Relaxed structures: RuNiSi2

A uniaxial stress strained RuNiSi2 along [001]. Positive strain is tensile. The atoms and the rest of the lattice relaxed, so that the only stress is the imposed one.

RuNiSi2 (P21), relaxed in vdW-DF-cx (SIESTA):
{"group": "P2_1", "cell": {"a": 4.59, "b": 4.632, "c": 4.592, "beta": 90.08}, "sites": [["Ni", "2a", 0.1452, 0.1476, 0.9009], ["Ru", "2a", 0.3477, 0.8541, 0.3795], ["Si", "2a", 0.1526, 0.3423, 0.407], ["Si", "2a", 0.3312, 0.6561, 0.9013]]}

RuNiSi2 (P21), -1% uniaxial strain along [001], relaxed in PBEsol (VASP):
{"group": "P2_1", "cell": {"a": 4.514, "b": 4.619, "c": 4.571, "beta": 90.15}, "sites": [["Ni", "2a", 0.1456, 0.1463, 0.9006], ["Ru", "2a", 0.3483, 0.8545, 0.379], ["Si", "2a", 0.1523, 0.3424, 0.4066], ["Si", "2a", 0.3317, 0.6568, 0.9011]]}

RuNiSi2 (P21), -2% uniaxial strain along [001], relaxed in PBEsol (VASP):
{"group": "P2_1", "cell": {"a": 4.469, "b": 4.638, "c": 4.584, "beta": 90.27}, "sites": [["Ni", "2a", 0.1462, 0.1457, 0.9013], ["Ru", "2a", 0.3488, 0.8549, 0.3788], ["Si", "2a", 0.1521, 0.3423, 0.406], ["Si", "2a", 0.3322, 0.6572, 0.9015]]}

RuNiSi2 (P21), -3% uniaxial strain along [001], relaxed in PBEsol (VASP):
{"group": "P2_1", "cell": {"a": 4.423, "b": 4.655, "c": 4.599, "beta": 90.39}, "sites": [["Ni", "2a", 0.1468, 0.1449, 0.9019], ["Ru", "2a", 0.3493, 0.8552, 0.3784], ["Si", "2a", 0.1519, 0.3422, 0.4052], ["Si", "2a", 0.3327, 0.6577, 0.9017]]}

RuNiSi2 (P21), -3% uniaxial strain along [001], relaxed in vdW-DF-cx (SIESTA):
{"group": "P2_1", "cell": {"a": 4.453, "b": 4.682, "c": 4.631, "beta": 90.41}, "sites": [["Ni", "2a", 0.1471, 0.1458, 0.9026], ["Ru", "2a", 0.3492, 0.8549, 0.3785], ["Si", "2a", 0.1519, 0.3416, 0.405], ["Si", "2a", 0.3324, 0.6576, 0.9018]]}

RuNiSi2 (P21), -3% uniaxial strain along [001], other dimensions held, relaxed in PBEsol (VASP):
{"group": "P2_1", "cell": {"a": 4.423, "b": 4.603, "c": 4.559, "beta": 90.03}, "sites": [["Ni", "2a", 0.1481, 0.1463, 0.9019], ["Ru", "2a", 0.3482, 0.854, 0.3795], ["Si", "2a", 0.1523, 0.3429, 0.4041], ["Si", "2a", 0.3317, 0.6568, 0.9013]]}
